Relaxed structures: Sc3Pd4Ag

In Sc3Pd4Ag, one Pd atom in 16 (next to 3 Ag, 6 Pd and 5 Sc) was replaced by Co, Ni or Cu. All runs used one cell of 32 atoms, in which the atoms and the lattice relaxed.

Sc3Pd4Ag (R-3m), relaxed in r2SCAN:
{"group": "R-3m", "cell": {"a": 4.616, "c": 22.417}, "sites": [["Ag", "3b", 0, 0, 0.5], ["Pd", "6c", 0, 0, 0.1183], ["Pd", "6c", 0, 0, 0.3714], ["Sc", "3a", 0, 0, 0], ["Sc", "6c", 0, 0, 0.2422]]}

Sc3Pd4Ag (R-3m), relaxed in PBEsol:
{"group": "R-3m", "cell": {"a": 4.575, "c": 22.232}, "sites": [["Ag", "3b", 0, 0, 0.5], ["Pd", "6c", 0, 0, 0.1183], ["Pd", "6c", 0, 0, 0.3717], ["Sc", "3a", 0, 0, 0], ["Sc", "6c", 0, 0, 0.242]]}

Sc3Pd4Ag (R-3m), relaxed in r2SCAN+rVV10:
{"group": "R-3m", "cell": {"a": 4.596, "c": 22.317}, "sites": [["Ag", "3b", 0, 0, 0.5], ["Pd", "6c", 0, 0, 0.1185], ["Pd", "6c", 0, 0, 0.3716], ["Sc", "3a", 0, 0, 0], ["Sc", "6c", 0, 0, 0.2422]]}

Sc3Pd4Ag (R-3m), relaxed in HSE06:
{"group": "R-3m", "cell": {"a": 4.631, "c": 22.468}, "sites": [["Ag", "3b", 0, 0, 0.5], ["Pd", "6c", 0, 0, 0.118], ["Pd", "6c", 0, 0, 0.3713], ["Sc", "3a", 0, 0, 0], ["Sc", "6c", 0, 0, 0.2423]]}

Co substituting for Pd (next to 3 Ag, 6 Pd and 5 Sc) in Sc3Pd4Ag (R-3m), 1 in 16, relaxed in r2SCAN:
{"group": "R3m", "cell": {"a": 9.202, "c": 22.341}, "sites": [["Ag", "3a", 0, 0, 0.4998], ["Ag", "9b", 0.1695, 0.339, 0.8326], ["Co", "3a", 0, 0, 0.1149], ["Pd", "3a", 0, 0, 0.3724], ["Pd", "3a", 0, 0, 0.6292], ["Pd", "3a", 0, 0, 0.8815], ["Pd", "9b", 0, 0.5, 0.6278], ["Pd", "9b", 0.0006, 0.5003, 0.1187], ["Pd", "9b", 0.0018, 0.5009, 0.3717], ["Pd", "9b", 0.1681, 0.3363, 0.2155], ["Sc", "3a", 0, 0, 0.0036], ["Sc", "3a", 0, 0, 0.2357], ["Sc", "3a", 0, 0, 0.7582], ["Sc", "9b", 0.0042, 0.5021, 0.0004], ["Sc", "9b", 0.0118, 0.5059, 0.759], ["Sc", "9b", 0.1672, 0.3345, 0.5759]]}

Co substituting for Pd (next to 3 Ag, 6 Pd and 5 Sc) in Sc3Pd4Ag (R-3m), 1 in 16, relaxed in PBEsol:
{"group": "R3m", "cell": {"a": 9.123, "c": 22.154}, "sites": [["Ag", "3a", 0, 0, 0.4999], ["Ag", "9b", 0.1695, 0.3389, 0.8326], ["Co", "3a", 0, 0, 0.115], ["Pd", "3a", 0, 0, 0.3727], ["Pd", "3a", 0, 0, 0.6289], ["Pd", "3a", 0, 0, 0.8816], ["Pd", "9b", 0.0003, 0.5001, 0.6276], ["Pd", "9b", 0.0007, 0.5004, 0.1187], ["Pd", "9b", 0.0023, 0.5011, 0.3718], ["Pd", "9b", 0.1681, 0.3362, 0.2155], ["Sc", "3a", 0, 0, 0.0037], ["Sc", "3a", 0, 0, 0.2358], ["Sc", "3a", 0, 0, 0.7584], ["Sc", "9b", 0.0042, 0.5021, 0.0004], ["Sc", "9b", 0.0114, 0.5057, 0.7591], ["Sc", "9b", 0.1673, 0.3345, 0.5758]]}

Co substituting for Pd (next to 3 Ag, 6 Pd and 5 Sc) in Sc3Pd4Ag (R-3m), 1 in 16, relaxed in r2SCAN+rVV10:
{"group": "R3m", "cell": {"a": 9.163, "c": 22.237}, "sites": [["Ag", "3a", 0, 0, 0.4998], ["Ag", "9b", 0.1694, 0.3389, 0.8326], ["Co", "3a", 0, 0, 0.1153], ["Pd", "3a", 0, 0, 0.3724], ["Pd", "3a", 0, 0, 0.629], ["Pd", "3a", 0, 0, 0.8813], ["Pd", "9b", 0.0001, 0.5, 0.6277], ["Pd", "9b", 0.0006, 0.5003, 0.1189], ["Pd", "9b", 0.0018, 0.5009, 0.3718], ["Pd", "9b", 0.1681, 0.3362, 0.2153], ["Sc", "3a", 0, 0, 0.0036], ["Sc", "3a", 0, 0, 0.236], ["Sc", "3a", 0, 0, 0.7582], ["Sc", "9b", 0.0041, 0.502, 0.0004], ["Sc", "9b", 0.0114, 0.5057, 0.759], ["Sc", "9b", 0.1673, 0.3345, 0.5759]]}

Co substituting for Pd (next to 3 Ag, 6 Pd and 5 Sc) in Sc3Pd4Ag (R-3m), 1 in 16, relaxed in HSE06:
{"group": "R3m", "cell": {"a": 9.226, "c": 22.423}, "sites": [["Ag", "3a", 0, 0, 0.4999], ["Ag", "9b", 0.1692, 0.3384, 0.8327], ["Co", "3a", 0, 0, 0.1129], ["Pd", "3a", 0, 0, 0.3723], ["Pd", "3a", 0, 0, 0.6296], ["Pd", "3a", 0, 0, 0.8819], ["Pd", "9b", 0.0008, 0.5004, 0.1184], ["Pd", "9b", 0.0018, 0.5009, 0.3717], ["Pd", "9b", 0.1668, 0.3337, 0.9611], ["Pd", "9b", 0.1682, 0.3363, 0.2159], ["Sc", "3a", 0, 0, 0.004], ["Sc", "3a", 0, 0, 0.2347], ["Sc", "3a", 0, 0, 0.7581], ["Sc", "9b", 0.0045, 0.5022, 0.0005], ["Sc", "9b", 0.013, 0.5065, 0.7592], ["Sc", "9b", 0.1672, 0.3345, 0.5761]]}

Ni substituting for Pd (next to 3 Ag, 6 Pd and 5 Sc) in Sc3Pd4Ag (R-3m), 1 in 16, relaxed in r2SCAN:
{"group": "R3m", "cell": {"a": 9.204, "c": 22.363}, "sites": [["Ag", "3a", 0, 0, 0.4998], ["Ag", "9b", 0.1701, 0.3402, 0.8325], ["Ni", "3a", 0, 0, 0.1156], ["Pd", "3a", 0, 0, 0.3721], ["Pd", "3a", 0, 0, 0.6291], ["Pd", "3a", 0, 0, 0.881], ["Pd", "9b", 0.0001, 0.5, 0.1187], ["Pd", "9b", 0.1667, 0.3334, 0.7048], ["Pd", "9b", 0.1667, 0.3335, 0.9613], ["Pd", "9b", 0.1681, 0.3362, 0.2157], ["Sc", "3a", 0, 0, 0.0018], ["Sc", "3a", 0, 0, 0.2382], ["Sc", "3a", 0, 0, 0.7579], ["Sc", "9b", 0.0027, 0.5014, 0.0005], ["Sc", "9b", 0.0083, 0.5041, 0.7588], ["Sc", "9b", 0.1673, 0.3346, 0.5758]]}

Ni substituting for Pd (next to 3 Ag, 6 Pd and 5 Sc) in Sc3Pd4Ag (R-3m), 1 in 16, relaxed in PBEsol:
{"group": "R3m", "cell": {"a": 9.125, "c": 22.18}, "sites": [["Ag", "3a", 0, 0, 0.4999], ["Ag", "9b", 0.17, 0.34, 0.8324], ["Ni", "3a", 0, 0, 0.116], ["Pd", "3a", 0, 0, 0.3724], ["Pd", "3a", 0, 0, 0.6288], ["Pd", "3a", 0, 0, 0.8812], ["Pd", "9b", 0.0001, 0.5, 0.6278], ["Pd", "9b", 0.0002, 0.5001, 0.1187], ["Pd", "9b", 0.0003, 0.5002, 0.3716], ["Pd", "9b", 0.1681, 0.3361, 0.2157], ["Sc", "3a", 0, 0, 0.0018], ["Sc", "3a", 0, 0, 0.2382], ["Sc", "3a", 0, 0, 0.758], ["Sc", "9b", 0.0027, 0.5013, 0.0004], ["Sc", "9b", 0.008, 0.504, 0.7589], ["Sc", "9b", 0.1673, 0.3345, 0.5756]]}

Ni substituting for Pd (next to 3 Ag, 6 Pd and 5 Sc) in Sc3Pd4Ag (R-3m), 1 in 16, relaxed in r2SCAN+rVV10:
{"group": "R3m", "cell": {"a": 9.165, "c": 22.262}, "sites": [["Ag", "3a", 0, 0, 0.4998], ["Ag", "9b", 0.1701, 0.3402, 0.8325], ["Ni", "3a", 0, 0, 0.116], ["Pd", "3a", 0, 0, 0.3722], ["Pd", "3a", 0, 0, 0.6289], ["Pd", "3a", 0, 0, 0.8808], ["Pd", "9b", 0.0001, 0.5001, 0.1189], ["Pd", "9b", 0.0001, 0.5001, 0.3716], ["Pd", "9b", 0.1667, 0.3334, 0.9612], ["Pd", "9b", 0.1681, 0.3363, 0.2155], ["Sc", "3a", 0, 0, 0.0018], ["Sc", "3a", 0, 0, 0.2382], ["Sc", "3a", 0, 0, 0.7578], ["Sc", "9b", 0.0027, 0.5014, 0.0005], ["Sc", "9b", 0.0082, 0.5041, 0.7588], ["Sc", "9b", 0.1673, 0.3346, 0.5758]]}

Ni substituting for Pd (next to 3 Ag, 6 Pd and 5 Sc) in Sc3Pd4Ag (R-3m), 1 in 16, relaxed in HSE06:
{"group": "R3m", "cell": {"a": 9.234, "c": 22.412}, "sites": [["Ag", "3a", 0, 0, 0.4999], ["Ag", "9b", 0.17, 0.34, 0.8325], ["Ni", "3a", 0, 0, 0.1145], ["Pd", "3a", 0, 0, 0.3718], ["Pd", "3a", 0, 0, 0.6294], ["Pd", "3a", 0, 0, 0.8814], ["Pd", "9b", 0, 0.5, 0.1185], ["Pd", "9b", 0.1667, 0.3333, 0.7047], ["Pd", "9b", 0.1667, 0.3335, 0.9614], ["Pd", "9b", 0.1682, 0.3363, 0.2161], ["Sc", "3a", 0, 0, 0.0019], ["Sc", "3a", 0, 0, 0.2381], ["Sc", "3a", 0, 0, 0.7578], ["Sc", "9b", 0.0027, 0.5013, 0.0005], ["Sc", "9b", 0.008, 0.504, 0.7588], ["Sc", "9b", 0.1673, 0.3346, 0.576]]}

Cu substituting for Pd (next to 3 Ag, 6 Pd and 5 Sc) in Sc3Pd4Ag (R-3m), 1 in 16, relaxed in r2SCAN:
{"group": "R3m", "cell": {"a": 9.21, "c": 22.426}, "sites": [["Ag", "3a", 0, 0, 0.5001], ["Ag", "9b", 0.1703, 0.3405, 0.8322], ["Cu", "3a", 0, 0, 0.1215], ["Pd", "3a", 0, 0, 0.3723], ["Pd", "3a", 0, 0, 0.6286], ["Pd", "3a", 0, 0, 0.8806], ["Pd", "9b", 0.0005, 0.5002, 0.6284], ["Pd", "9b", 0.1669, 0.3339, 0.4518], ["Pd", "9b", 0.1671, 0.3341, 0.2153], ["Pd", "9b", 0.1675, 0.3349, 0.704], ["Sc", "3a", 0, 0, 0.2441], ["Sc", "3a", 0, 0, 0.7574], ["Sc", "3a", 0, 0, 0], ["Sc", "9b", 0.0023, 0.5011, 0.7577], ["Sc", "9b", 0.1667, 0.3334, 0.3336], ["Sc", "9b", 0.167, 0.3341, 0.5754]]}

Cu substituting for Pd (next to 3 Ag, 6 Pd and 5 Sc) in Sc3Pd4Ag (R-3m), 1 in 16, relaxed in PBEsol:
{"group": "R3m", "cell": {"a": 9.131, "c": 22.237}, "sites": [["Ag", "3a", 0, 0, 0.5001], ["Ag", "9b", 0.17, 0.34, 0.8322], ["Cu", "3a", 0, 0, 0.1216], ["Pd", "3a", 0, 0, 0.3726], ["Pd", "3a", 0, 0, 0.6283], ["Pd", "3a", 0, 0, 0.8808], ["Pd", "9b", 0.0007, 0.5004, 0.6282], ["Pd", "9b", 0.1669, 0.3337, 0.4517], ["Pd", "9b", 0.1671, 0.3342, 0.2154], ["Pd", "9b", 0.1672, 0.3345, 0.7042], ["Sc", "3a", 0, 0, 0.0002], ["Sc", "3a", 0, 0, 0.244], ["Sc", "3a", 0, 0, 0.7575], ["Sc", "9b", 0.0001, 0.5001, 0.0002], ["Sc", "9b", 0.0024, 0.5012, 0.7579], ["Sc", "9b", 0.167, 0.3341, 0.5753]]}

Cu substituting for Pd (next to 3 Ag, 6 Pd and 5 Sc) in Sc3Pd4Ag (R-3m), 1 in 16, relaxed in r2SCAN+rVV10:
{"group": "R3m", "cell": {"a": 9.17, "c": 22.325}, "sites": [["Ag", "3a", 0, 0, 0.5001], ["Ag", "9b", 0.1702, 0.3404, 0.8322], ["Cu", "3a", 0, 0, 0.1216], ["Pd", "3a", 0, 0, 0.3725], ["Pd", "3a", 0, 0, 0.6284], ["Pd", "3a", 0, 0, 0.8804], ["Pd", "9b", 0.0005, 0.5003, 0.6282], ["Pd", "9b", 0.1669, 0.3338, 0.452], ["Pd", "9b", 0.1671, 0.3343, 0.2152], ["Pd", "9b", 0.1673, 0.3347, 0.7042], ["Sc", "3a", 0, 0, 0.0001], ["Sc", "3a", 0, 0, 0.244], ["Sc", "3a", 0, 0, 0.7574], ["Sc", "9b", 0.0001, 0.5001, 0.0002], ["Sc", "9b", 0.0025, 0.5013, 0.7578], ["Sc", "9b", 0.167, 0.3341, 0.5754]]}

Cu substituting for Pd (next to 3 Ag, 6 Pd and 5 Sc) in Sc3Pd4Ag (R-3m), 1 in 16, relaxed in HSE06:
{"group": "R3m", "cell": {"a": 9.251, "c": 22.446}, "sites": [["Ag", "3a", 0, 0, 0.5001], ["Ag", "9b", 0.17, 0.3399, 0.8323], ["Cu", "3a", 0, 0, 0.1218], ["Pd", "3a", 0, 0, 0.372], ["Pd", "3a", 0, 0, 0.6286], ["Pd", "3a", 0, 0, 0.8811], ["Pd", "9b", 0.0003, 0.5002, 0.6286], ["Pd", "9b", 0.167, 0.334, 0.2157], ["Pd", "9b", 0.1671, 0.3341, 0.4513], ["Pd", "9b", 0.1677, 0.3354, 0.7039], ["Sc", "3a", 0, 0, 0.2449], ["Sc", "3a", 0, 0, 0.7573], ["Sc", "3a", 0, 0, 0.9998], ["Sc", "9b", 0.0004, 0.5002, 0.7575], ["Sc", "9b", 0.167, 0.334, 0.5753], ["Sc", "9b", 0.167, 0.3341, 0.3335]]}
